Relaxed structures: BaS2

One point defect at a time was put into BaS2: Ba vacancy; Li interstitial. The perfect cell has 24 atoms. Its lattice was held, and the atoms relaxed.

A neutral Ba vacancy in BaS2 (C2/c), 24-atom cell, spin-polarized, relaxed in PBE (GPAW):
23
Lattice="-5.0667 0 -8.0534 0 -9.6461 0 -4.2577 -4.823 8.0413" pbc="T T T"
S -3.942 -0.714 -4.284
S -3.985 -5.408 -4.179
S -5.725 -6.499 -3.881
S -5.76 -1.705 -3.941
Ba -8.231 -5.533 -2.018
Ba -3.598 -2.981 -2.016
S -6.116 -9.049 -0.153
S -1.471 -6.499 -0.152
S -6.074 -4.097 -0.164
S -1.435 -1.705 -0.092
S -7.93 -12.748 0.129
S -7.921 -7.997 0.144
S -3.211 -5.408 0.146
S -3.253 -10.36 0.251
Ba -5.648 -6.62 1.884
Ba -1.064 -8.915 2.01
Ba -1.064 -4.142 2.01
Ba -5.805 -11.443 2.125
S -3.523 -7.925 3.88
S -3.532 -3.174 3.864
S -5.379 -8.92 4.172
S -5.337 -4.226 4.162
Ba -3.222 -10.356 6.026

A neutral Li interstitial in BaS2 (C2/c), 24-atom cell, relaxed in PBE (GPAW):
25
Lattice="-5.0667 0 -8.0534 0 -9.6461 0 -4.2577 -4.823 8.0413" pbc="T T T"
S -3.972 -0.639 -4.489
S -3.931 -5.433 -4.215
S -5.749 -6.486 -3.87
S -5.735 -1.702 -3.9
Ba -3.546 -7.887 -2.058
Ba -8.192 -10.356 -1.9
Ba -3.563 -3.046 -1.94
S -5.88 -8.991 -0.118
S -1.345 -6.553 -0.132
S -6.078 -4.273 -0.05
S -1.184 -1.635 -0.049
S -3.394 -10.253 0.093
S -7.981 -7.828 0.104
S -3.279 -5.506 0.126
S -8.051 -12.88 0.203
Li -8.294 -5.611 1.039
Ba -5.768 -11.416 1.978
Ba -5.525 -6.729 2.034
Ba -1.063 -4.098 1.97
Ba -1.379 -8.837 2.067
S -3.542 -12.697 3.832
S -3.586 -7.998 4.065
S -5.362 -4.149 4.107
S -5.417 -9.051 4.309
Ba -3.149 -5.444 5.911
